Relaxed structures: Ni4AgAl5

In Ni4AgAl5, every Ni atom was replaced by Ti, Cu or Pd. Each began in the structure of Ni4AgAl5, and the atoms and the lattice relaxed within its symmetry.

Ni4AgAl5 (P4/mmm), relaxed in PBEsol (our DFT code):
{"group": "P4/mmm", "cell": {"a": 2.869, "c": 15.251}, "sites": [["Ag", "1a", 0, 0, 0], ["Al", "1d", 0.5, 0.5, 0.5], ["Al", "2h", 0.5, 0.5, 0.1264], ["Al", "2h", 0.5, 0.5, 0.3129], ["Ni", "2g", 0, 0, 0.2179], ["Ni", "2g", 0, 0, 0.4065]]}

Ni4AgAl5 (P4/mmm), relaxed in AM05 (VASP):
{"group": "P4/mmm", "cell": {"a": 2.87, "c": 15.223}, "sites": [["Ag", "1a", 0, 0, 0], ["Al", "1d", 0.5, 0.5, 0.5], ["Al", "2h", 0.5, 0.5, 0.1259], ["Al", "2h", 0.5, 0.5, 0.3126], ["Ni", "2g", 0, 0, 0.2176], ["Ni", "2g", 0, 0, 0.4064]]}

Ni4AgAl5 (P4/mmm), relaxed in r2SCAN+rVV10 (our DFT code):
{"group": "P4/mmm", "cell": {"a": 2.854, "c": 15.367}, "sites": [["Ag", "1a", 0, 0, 0], ["Al", "1d", 0.5, 0.5, 0.5], ["Al", "2h", 0.5, 0.5, 0.1277], ["Al", "2h", 0.5, 0.5, 0.3135], ["Ni", "2g", 0, 0, 0.2188], ["Ni", "2g", 0, 0, 0.4068]]}

Ni4AgAl5 (P4/mmm), relaxed in OFR2 (VASP):
{"group": "P4/mmm", "cell": {"a": 2.853, "c": 15.373}, "sites": [["Ag", "1a", 0, 0, 0], ["Al", "1d", 0.5, 0.5, 0.5], ["Al", "2h", 0.5, 0.5, 0.1271], ["Al", "2h", 0.5, 0.5, 0.3132], ["Ni", "2g", 0, 0, 0.2185], ["Ni", "2g", 0, 0, 0.4066]]}

Ni4AgAl5 (P4/mmm), relaxed in HSE03 (our DFT code):
{"group": "P4/mmm", "cell": {"a": 2.89, "c": 15.2}, "sites": [["Ag", "1a", 0, 0, 0], ["Al", "1d", 0.5, 0.5, 0.5], ["Al", "2h", 0.5, 0.5, 0.1294], ["Al", "2h", 0.5, 0.5, 0.3142], ["Ni", "2g", 0, 0, 0.2195], ["Ni", "2g", 0, 0, 0.4078]]}

Ni4AgAl5 (P4/mmm), relaxed in HSE06 (our DFT code):
{"group": "P4/mmm", "cell": {"a": 2.893, "c": 15.135}, "sites": [["Ag", "1a", 0, 0, 0], ["Al", "1d", 0.5, 0.5, 0.5], ["Al", "2h", 0.5, 0.5, 0.1294], ["Al", "2h", 0.5, 0.5, 0.3142], ["Ni", "2g", 0, 0, 0.2197], ["Ni", "2g", 0, 0, 0.4082]]}

Ti4AgAl5 (P4/mmm), relaxed in AM05 (VASP):
{"group": "P4/mmm", "cell": {"a": 2.823, "c": 19.826}, "sites": [["Ag", "1a", 0, 0, 0], ["Al", "1d", 0.5, 0.5, 0.5], ["Al", "2h", 0.5, 0.5, 0.1002], ["Al", "2h", 0.5, 0.5, 0.2991], ["Ti", "2g", 0, 0, 0.1982], ["Ti", "2g", 0, 0, 0.399]]}

Ti4AgAl5 (P4/mmm), relaxed in r2SCAN+rVV10 (our DFT code):
{"group": "P4/mmm", "cell": {"a": 2.831, "c": 19.942}, "sites": [["Ag", "1a", 0, 0, 0], ["Al", "1d", 0.5, 0.5, 0.5], ["Al", "2h", 0.5, 0.5, 0.1002], ["Al", "2h", 0.5, 0.5, 0.2988], ["Ti", "2g", 0, 0, 0.1976], ["Ti", "2g", 0, 0, 0.399]]}

Ti4AgAl5 (P4/mmm), relaxed in HSE03 (our DFT code):
{"group": "P4/mmm", "cell": {"a": 2.831, "c": 20.155}, "sites": [["Ag", "1a", 0, 0, 0], ["Al", "1d", 0.5, 0.5, 0.5], ["Al", "2h", 0.5, 0.5, 0.102], ["Al", "2h", 0.5, 0.5, 0.2993], ["Ti", "2g", 0, 0, 0.1982], ["Ti", "2g", 0, 0, 0.399]]}

Ti4AgAl5 (P4/mmm), relaxed in HSE06 (our DFT code):
{"group": "P4/mmm", "cell": {"a": 2.828, "c": 20.144}, "sites": [["Ag", "1a", 0, 0, 0], ["Al", "1d", 0.5, 0.5, 0.5], ["Al", "2h", 0.5, 0.5, 0.102], ["Al", "2h", 0.5, 0.5, 0.2993], ["Ti", "2g", 0, 0, 0.1981], ["Ti", "2g", 0, 0, 0.3989]]}

Cu4AgAl5 (P4/mmm), relaxed in AM05 (VASP):
{"group": "P4/mmm", "cell": {"a": 2.849, "c": 16.825}, "sites": [["Ag", "1a", 0, 0, 0], ["Al", "1d", 0.5, 0.5, 0.5], ["Al", "2h", 0.5, 0.5, 0.1188], ["Al", "2h", 0.5, 0.5, 0.3109], ["Cu", "2g", 0, 0, 0.2151], ["Cu", "2g", 0, 0, 0.4062]]}

Cu4AgAl5 (P4/mmm), relaxed in r2SCAN+rVV10 (our DFT code):
{"group": "P4/mmm", "cell": {"a": 2.812, "c": 17.228}, "sites": [["Ag", "1a", 0, 0, 0], ["Al", "1d", 0.5, 0.5, 0.5], ["Al", "2h", 0.5, 0.5, 0.1203], ["Al", "2h", 0.5, 0.5, 0.3109], ["Cu", "2g", 0, 0, 0.2155], ["Cu", "2g", 0, 0, 0.4061]]}

Cu4AgAl5 (P4/mmm), relaxed in HSE03 (our DFT code):
{"group": "P4/mmm", "cell": {"a": 2.895, "c": 16.821}, "sites": [["Ag", "1a", 0, 0, 0], ["Al", "1d", 0.5, 0.5, 0.5], ["Al", "2h", 0.5, 0.5, 0.1211], ["Al", "2h", 0.5, 0.5, 0.3117], ["Cu", "2g", 0, 0, 0.2166], ["Cu", "2g", 0, 0, 0.4062]]}

Pd4AgAl5 (P4/mmm), relaxed in PBEsol (our DFT code):
{"group": "P4/mmm", "cell": {"a": 3.077, "c": 15.237}, "sites": [["Ag", "1a", 0, 0, 0], ["Al", "1d", 0.5, 0.5, 0.5], ["Al", "2h", 0.5, 0.5, 0.1108], ["Al", "2h", 0.5, 0.5, 0.3048], ["Pd", "2g", 0, 0, 0.2046], ["Pd", "2g", 0, 0, 0.4018]]}

Pd4AgAl5 (P4/mmm), relaxed in AM05 (VASP):
{"group": "P4/mmm", "cell": {"a": 3.077, "c": 15.208}, "sites": [["Ag", "1a", 0, 0, 0], ["Al", "1d", 0.5, 0.5, 0.5], ["Al", "2h", 0.5, 0.5, 0.1106], ["Al", "2h", 0.5, 0.5, 0.3047], ["Pd", "2g", 0, 0, 0.2046], ["Pd", "2g", 0, 0, 0.4018]]}

Pd4AgAl5 (P4/mmm), relaxed in r2SCAN+rVV10 (our DFT code):
{"group": "P4/mmm", "cell": {"a": 3.082, "c": 15.21}, "sites": [["Ag", "1a", 0, 0, 0], ["Al", "1d", 0.5, 0.5, 0.5], ["Al", "2h", 0.5, 0.5, 0.111], ["Al", "2h", 0.5, 0.5, 0.3048], ["Pd", "2g", 0, 0, 0.2044], ["Pd", "2g", 0, 0, 0.4018]]}

Pd4AgAl5 (P4/mmm), relaxed in OFR2 (VASP):
{"group": "P4/mmm", "cell": {"a": 3.078, "c": 15.205}, "sites": [["Ag", "1a", 0, 0, 0], ["Al", "1d", 0.5, 0.5, 0.5], ["Al", "2h", 0.5, 0.5, 0.1111], ["Al", "2h", 0.5, 0.5, 0.305], ["Pd", "2g", 0, 0, 0.2047], ["Pd", "2g", 0, 0, 0.402]]}

Pd4AgAl5 (P4/mmm), relaxed in HSE03 (our DFT code):
{"group": "P4/mmm", "cell": {"a": 3.055, "c": 15.731}, "sites": [["Ag", "1a", 0, 0, 0], ["Al", "1d", 0.5, 0.5, 0.5], ["Al", "2h", 0.5, 0.5, 0.114], ["Al", "2h", 0.5, 0.5, 0.3066], ["Pd", "2g", 0, 0, 0.2061], ["Pd", "2g", 0, 0, 0.4023]]}

Pd4AgAl5 (P4/mmm), relaxed in HSE06 (our DFT code):
{"group": "P4/mmm", "cell": {"a": 3.056, "c": 15.69}, "sites": [["Ag", "1a", 0, 0, 0], ["Al", "1d", 0.5, 0.5, 0.5], ["Al", "2h", 0.5, 0.5, 0.1139], ["Al", "2h", 0.5, 0.5, 0.3065], ["Pd", "2g", 0, 0, 0.206], ["Pd", "2g", 0, 0, 0.4023]]}

Ti4AgAl5 (P4/mmm), held on the lattice of Ni4AgAl5, relaxed in r2SCAN (our DFT code):
{"group": "P4/mmm", "cell": {"a": 2.859, "c": 15.439}, "sites": [["Ag", "1a", 0, 0, 0], ["Al", "1d", 0.5, 0.5, 0.5], ["Al", "2h", 0.5, 0.5, 0.1006], ["Al", "2h", 0.5, 0.5, 0.3018], ["Ti", "2g", 0, 0, 0.2009], ["Ti", "2g", 0, 0, 0.4014]]}

Ti4AgAl5 (P4/mmm), held on the lattice of Ni4AgAl5, relaxed in PBEsol (our DFT code):
{"group": "P4/mmm", "cell": {"a": 2.869, "c": 15.251}, "sites": [["Ag", "1a", 0, 0, 0], ["Al", "1d", 0.5, 0.5, 0.5], ["Al", "2h", 0.5, 0.5, 0.101], ["Al", "2h", 0.5, 0.5, 0.3016], ["Ti", "2g", 0, 0, 0.2005], ["Ti", "2g", 0, 0, 0.4013]]}

Ti4AgAl5 (P4/mmm), held on the lattice of Ni4AgAl5, relaxed in AM05 (VASP):
{"group": "P4/mmm", "cell": {"a": 2.87, "c": 15.22}, "sites": [["Ag", "1a", 0, 0, 0], ["Al", "1d", 0.5, 0.5, 0.5], ["Al", "2h", 0.5, 0.5, 0.1007], ["Al", "2h", 0.5, 0.5, 0.3015], ["Ti", "2g", 0, 0, 0.2004], ["Ti", "2g", 0, 0, 0.4012]]}

Ti4AgAl5 (P4/mmm), held on the lattice of Ni4AgAl5, relaxed in r2SCAN+rVV10 (our DFT code):
{"group": "P4/mmm", "cell": {"a": 2.854, "c": 15.37}, "sites": [["Ag", "1a", 0, 0, 0], ["Al", "1d", 0.5, 0.5, 0.5], ["Al", "2h", 0.5, 0.5, 0.1005], ["Al", "2h", 0.5, 0.5, 0.3017], ["Ti", "2g", 0, 0, 0.2007], ["Ti", "2g", 0, 0, 0.4014]]}

Ti4AgAl5 (P4/mmm), held on the lattice of Ni4AgAl5, relaxed in HSE03 (our DFT code):
{"group": "P4/mmm", "cell": {"a": 2.89, "c": 15.198}, "sites": [["Ag", "1a", 0, 0, 0], ["Al", "1d", 0.5, 0.5, 0.5], ["Al", "2h", 0.5, 0.5, 0.1019], ["Al", "2h", 0.5, 0.5, 0.3029], ["Ti", "2g", 0, 0, 0.2024], ["Ti", "2g", 0, 0, 0.4023]]}

Ti4AgAl5 (P4/mmm), held on the lattice of Ni4AgAl5, relaxed in HSE06 (our DFT code):
{"group": "P4/mmm", "cell": {"a": 2.892, "c": 15.141}, "sites": [["Ag", "1a", 0, 0, 0], ["Al", "1d", 0.5, 0.5, 0.5], ["Al", "2h", 0.5, 0.5, 0.1019], ["Al", "2h", 0.5, 0.5, 0.3028], ["Ti", "2g", 0, 0, 0.2023], ["Ti", "2g", 0, 0, 0.4022]]}
